Relaxed structures: ZrSiO4

In ZrSiO4, one Zr atom in 8 was replaced by Lu or W. All runs used one cell of 48 atoms, in which the atoms and the lattice relaxed.

Lu substituting for Zr in ZrSiO4 (I41/amd), 1 in 8, spin-polarized, relaxed in r2SCAN:
{"group": "I-42m", "cell": {"a": 9.401, "c": 12.011}, "sites": [["Lu", "2b", 0, 0, 0.5], ["O", "8i", 0.0926, 0.0926, 0.1597], ["O", "8i", 0.0943, 0.0943, 0.6663], ["O", "8i", 0.1555, 0.1555, 0.9623], ["O", "8i", 0.1627, 0.1627, 0.4656], ["O", "16j", 0.091, 0.4076, 0.0895], ["O", "16j", 0.1575, 0.3419, 0.2853], ["Si", "4c", 0, 0.5, 0], ["Si", "4e", 0, 0, 0.2486], ["Si", "8i", 0.2483, 0.2483, 0.8744], ["Zr", "2a", 0, 0, 0], ["Zr", "4d", 0, 0.5, 0.25], ["Zr", "8i", 0.2492, 0.2492, 0.6242]]}

Lu substituting for Zr in ZrSiO4 (I41/amd), 1 in 8, spin-polarized, relaxed in PBEsol:
{"group": "I-42m", "cell": {"a": 9.393, "c": 11.985}, "sites": [["Lu", "2b", 0, 0, 0.5], ["O", "8i", 0.0928, 0.0928, 0.1587], ["O", "8i", 0.0947, 0.0947, 0.6657], ["O", "8i", 0.1553, 0.1553, 0.9633], ["O", "8i", 0.1626, 0.1626, 0.4667], ["O", "16j", 0.0911, 0.4074, 0.0905], ["O", "16j", 0.1571, 0.3419, 0.2844], ["Si", "4c", 0, 0.5, 0], ["Si", "4e", 0, 0, 0.2486], ["Si", "8i", 0.2484, 0.2484, 0.8744], ["Zr", "2a", 0, 0, 0], ["Zr", "4d", 0, 0.5, 0.25], ["Zr", "8i", 0.2493, 0.2493, 0.6243]]}

Lu substituting for Zr in ZrSiO4 (I41/amd), 1 in 8, spin-polarized, relaxed in r2SCAN+rVV10:
{"group": "I-42m", "cell": {"a": 9.377, "c": 12.001}, "sites": [["Lu", "2b", 0, 0, 0.5], ["O", "8i", 0.0927, 0.0927, 0.1597], ["O", "8i", 0.0945, 0.0945, 0.6662], ["O", "8i", 0.1554, 0.1554, 0.9623], ["O", "8i", 0.1624, 0.1624, 0.4656], ["O", "16j", 0.0911, 0.4074, 0.0895], ["O", "16j", 0.1573, 0.342, 0.2853], ["Si", "4c", 0, 0.5, 0], ["Si", "4e", 0, 0, 0.2487], ["Si", "8i", 0.2484, 0.2484, 0.8744], ["Zr", "2a", 0, 0, 0], ["Zr", "4d", 0, 0.5, 0.25], ["Zr", "8i", 0.2492, 0.2492, 0.6242]]}

Lu substituting for Zr in ZrSiO4 (I41/amd), 1 in 8, spin-polarized, relaxed in HSE06:
{"group": "I-42m", "cell": {"a": 9.397, "c": 11.975}, "sites": [["Lu", "2b", 0, 0, 0.5], ["O", "8i", 0.0925, 0.0925, 0.1592], ["O", "8i", 0.0945, 0.0945, 0.6668], ["O", "8i", 0.1552, 0.1552, 0.9624], ["O", "8i", 0.1637, 0.1637, 0.4663], ["O", "16j", 0.0907, 0.4078, 0.09], ["O", "16j", 0.1577, 0.3417, 0.2848], ["Si", "4c", 0, 0.5, 0], ["Si", "4e", 0, 0, 0.2483], ["Si", "8i", 0.2479, 0.2479, 0.8743], ["Zr", "2a", 0, 0, 0], ["Zr", "4d", 0, 0.5, 0.25], ["Zr", "8i", 0.2492, 0.2492, 0.6242]]}

W substituting for Zr in ZrSiO4 (I41/amd), 1 in 8, spin-polarized, relaxed in r2SCAN:
{"group": "I-42m", "cell": {"a": 9.343, "c": 11.976}, "sites": [["O", "8i", 0.0914, 0.0914, 0.6606], ["O", "8i", 0.0917, 0.0917, 0.1593], ["O", "8i", 0.1553, 0.1553, 0.4674], ["O", "8i", 0.1598, 0.1598, 0.9649], ["O", "16j", 0.0919, 0.4078, 0.0898], ["O", "16j", 0.156, 0.3399, 0.2864], ["Si", "4c", 0, 0.5, 0], ["Si", "4e", 0, 0, 0.2492], ["Si", "8i", 0.247, 0.247, 0.3764], ["W", "2b", 0, 0, 0.5], ["Zr", "2a", 0, 0, 0], ["Zr", "4d", 0, 0.5, 0.25], ["Zr", "8i", 0.25, 0.25, 0.1259]]}

W substituting for Zr in ZrSiO4 (I41/amd), 1 in 8, spin-polarized, relaxed in PBEsol:
{"group": "I-42m", "cell": {"a": 9.332, "c": 11.952}, "sites": [["O", "8i", 0.0914, 0.0914, 0.6591], ["O", "8i", 0.0918, 0.0918, 0.1584], ["O", "8i", 0.1547, 0.1547, 0.4685], ["O", "8i", 0.1598, 0.1598, 0.966], ["O", "16j", 0.0921, 0.4076, 0.0908], ["O", "16j", 0.1557, 0.3399, 0.2855], ["Si", "4c", 0, 0.5, 0], ["Si", "4e", 0, 0, 0.2493], ["Si", "8i", 0.2468, 0.2468, 0.3766], ["W", "2b", 0, 0, 0.5], ["Zr", "2a", 0, 0, 0], ["Zr", "4d", 0, 0.5, 0.25], ["Zr", "8i", 0.2499, 0.2499, 0.1261]]}

W substituting for Zr in ZrSiO4 (I41/amd), 1 in 8, spin-polarized, relaxed in r2SCAN+rVV10:
{"group": "I-42m", "cell": {"a": 9.32, "c": 11.967}, "sites": [["O", "8i", 0.0915, 0.0915, 0.6605], ["O", "8i", 0.0919, 0.0919, 0.1594], ["O", "8i", 0.1551, 0.1551, 0.4674], ["O", "8i", 0.1596, 0.1596, 0.9649], ["O", "16j", 0.0921, 0.4076, 0.0897], ["O", "16j", 0.1558, 0.3401, 0.2864], ["Si", "4c", 0, 0.5, 0], ["Si", "4e", 0, 0, 0.2492], ["Si", "8i", 0.247, 0.247, 0.3765], ["W", "2b", 0, 0, 0.5], ["Zr", "2a", 0, 0, 0], ["Zr", "4d", 0, 0.5, 0.25], ["Zr", "8i", 0.25, 0.25, 0.1259]]}
